Relaxed structures: LaCoZn

Films of LaCoZn with (10-10) faces were cut to different thicknesses. Each has the bulk's composition, and bare surfaces. Indices refer to the conventional cell of the ordered crystal (P-62m). The in-plane lattice was held at the bulk's, and all atoms relaxed.

LaCoZn (P-62m), relaxed in r2SCAN+rVV10:
{"group": "P-62m", "cell": {"a": 7.063, "c": 3.902}, "sites": [["Co", "1a", 0, 0, 0], ["Co", "2d", "1/3", "2/3", 0.5], ["La", "3f", 0, 0.5777, 0], ["Zn", "3g", 0, 0.2236, 0.5]]}

The (10-10) surface of LaCoZn (P-62m), 6.1 Å film, relaxed in r2SCAN:
9
Lattice="7.1224 0 0 0 3.904 0 0 0 18.0915" pbc="T T F"
La 5.203 0 6.569
Co 6.931 1.952 7.165
Zn 2.741 1.952 7.736
La 0.572 0 9.046
Co 3.625 0 9.046
Zn 5.226 1.952 9.046
Zn 2.741 1.952 10.356
Co 6.931 1.952 10.927
La 5.203 0 11.522

The (10-10) surface of LaCoZn (P-62m), 6.1 Å film, relaxed in PBEsol:
9
Lattice="6.9909 0 0 0 3.9004 0 0 0 18.0915" pbc="T T F"
La 5.083 0 6.619
Co 6.867 1.95 7.224
Zn 2.63 1.95 7.721
La 0.547 0 9.046
Co 3.611 0 9.046
Zn 5.132 1.95 9.046
Zn 2.63 1.95 10.371
Co 6.867 1.95 10.867
La 5.083 0 11.472

The (10-10) surface of LaCoZn (P-62m), 6.1 Å film, relaxed in r2SCAN+rVV10:
9
Lattice="7.063 0 0 0 3.9018 0 0 0 18.0915" pbc="T T F"
La 5.14 0 6.587
Co 6.925 1.951 7.191
Zn 2.683 1.951 7.738
La 0.539 0 9.046
Co 3.627 0 9.046
Zn 5.182 1.951 9.046
Zn 2.683 1.951 10.353
Co 6.925 1.951 10.9
La 5.14 0 11.505

The (10-10) surface of LaCoZn (P-62m), 12.1 Å film, relaxed in r2SCAN:
18
Lattice="7.1224 0 0 0 3.904 0 0 0 24.1457" pbc="T T F"
La 4.998 0 6.688
Co 0 1.952 7.311
Zn 2.554 1.952 7.633
Co 3.749 0 8.687
La 0.531 0 8.965
Zn 5.317 1.952 9.125
Zn 3.007 1.952 10.241
Co 6.824 1.952 11.364
La 5.071 0 11.717
La 1.51 0 12.428
Co 3.263 1.952 12.782
Zn 6.568 1.952 13.904
Zn 1.755 1.952 15.021
La 4.092 0 15.181
Co 0.188 0 15.459
Zn 6.115 1.952 16.513
Co 3.562 1.952 16.834
La 1.437 0 17.458

The (10-10) surface of LaCoZn (P-62m), 12.1 Å film, relaxed in PBEsol:
18
Lattice="6.9909 0 0 0 3.9004 0 0 0 24.1457" pbc="T T F"
La 5.027 0 6.65
Co 6.883 1.95 7.317
Zn 2.542 1.95 7.676
Co 3.57 0 8.838
La 0.538 0 9.047
Zn 5.102 1.95 9.073
Zn 2.779 1.95 10.381
Co 0.017 1.95 11.189
La 5.001 0 11.604
La 1.506 0 12.542
Co 3.512 1.95 12.957
Zn 6.274 1.95 13.765
La 4.034 0 15.099
Zn 1.607 1.95 15.073
Co 0.075 0 15.308
Zn 6.037 1.95 16.47
Co 3.387 1.95 16.829
La 1.531 0 17.495

The (10-10) surface of LaCoZn (P-62m), 12.1 Å film, relaxed in r2SCAN+rVV10:
18
Lattice="7.063 0 0 0 3.9018 0 0 0 24.1457" pbc="T T F"
La 4.988 0 6.684
Co 7.046 1.951 7.318
Zn 2.551 1.951 7.666
Co 3.69 0 8.741
La 0.525 0 8.995
Zn 5.24 1.951 9.117
Zn 2.936 1.951 10.283
Co 6.833 1.951 11.315
La 5.037 0 11.691
La 1.506 0 12.454
Co 3.302 1.951 12.831
Zn 6.467 1.951 13.862
Zn 1.709 1.951 15.029
La 4.057 0 15.151
Co 0.159 0 15.404
Zn 6.082 1.951 16.48
Co 3.515 1.951 16.828
La 1.456 0 17.462

The (10-10) surface of LaCoZn (P-62m), 18.2 Å film, relaxed in r2SCAN:
27
Lattice="7.1224 0 0 0 3.904 0 0 0 30.2" pbc="T T F"
La 4.985 0 6.573
Co 7.041 1.952 7.252
Zn 2.549 1.952 7.592
Co 3.698 0 8.671
La 0.509 0 8.894
Zn 5.217 1.952 9.005
Zn 2.864 1.952 10.251
Co 0.023 1.952 11.079
La 5.113 0 11.583
La 1.547 0 12.485
Co 3.419 1.952 12.881
Zn 6.451 1.952 13.693
La 4.212 0 15.1
Co 7.022 0 15.1
Zn 1.646 1.952 15.1
Zn 6.451 1.952 16.507
Co 3.419 1.952 17.319
La 1.547 0 17.715
La 5.113 0 18.617
Co 0.023 1.952 19.121
Zn 2.864 1.952 19.949
Zn 5.217 1.952 21.195
La 0.509 0 21.306
Co 3.698 0 21.529
Zn 2.549 1.952 22.608
Co 7.041 1.952 22.948
La 4.985 0 23.627

The (10-10) surface of LaCoZn (P-62m), 18.2 Å film, relaxed in PBEsol:
27
Lattice="6.9909 0 0 0 3.9004 0 0 0 30.2" pbc="T T F"
La 4.997 0 6.65
Co 6.866 1.95 7.326
Zn 2.525 1.95 7.671
Co 3.574 0 8.831
La 0.524 0 9.035
Zn 5.091 1.95 9.077
Zn 2.748 1.95 10.368
Co 0.055 1.95 11.11
La 4.99 0 11.605
La 1.504 0 12.554
Co 3.481 1.95 13.01
Zn 6.245 1.95 13.708
La 4.1 0 15.1
Co 6.964 0 15.1
Zn 1.607 1.95 15.1
Zn 6.245 1.95 16.492
Co 3.481 1.95 17.19
La 1.504 0 17.646
La 4.99 0 18.595
Co 0.055 1.95 19.09
Zn 2.748 1.95 19.832
Zn 5.091 1.95 21.123
La 0.524 0 21.165
Co 3.574 0 21.369
Zn 2.525 1.95 22.529
Co 6.866 1.95 22.874
La 4.997 0 23.55

The (10-10) surface of LaCoZn (P-62m), 18.2 Å film, relaxed in r2SCAN+rVV10:
27
Lattice="7.063 0 0 0 3.9018 0 0 0 30.2" pbc="T T F"
La 4.991 0 6.588
Co 6.97 1.951 7.273
Zn 2.55 1.951 7.641
Co 3.643 0 8.747
La 0.506 0 8.952
Zn 5.152 1.951 9.022
Zn 2.807 1.951 10.301
Co 0.057 1.951 11.093
La 5.059 0 11.588
La 1.528 0 12.514
Co 3.444 1.951 12.94
Zn 6.354 1.951 13.702
La 4.155 0 15.1
Co 6.991 0 15.1
Zn 1.612 1.951 15.1
Zn 6.354 1.951 16.498
Co 3.444 1.951 17.26
La 1.528 0 17.686
La 5.059 0 18.612
Co 0.057 1.951 19.107
Zn 2.807 1.951 19.899
La 0.506 0 21.248
Zn 5.152 1.951 21.178
Co 3.643 0 21.453
Zn 2.55 1.951 22.559
Co 6.97 1.951 22.927
La 4.991 0 23.612
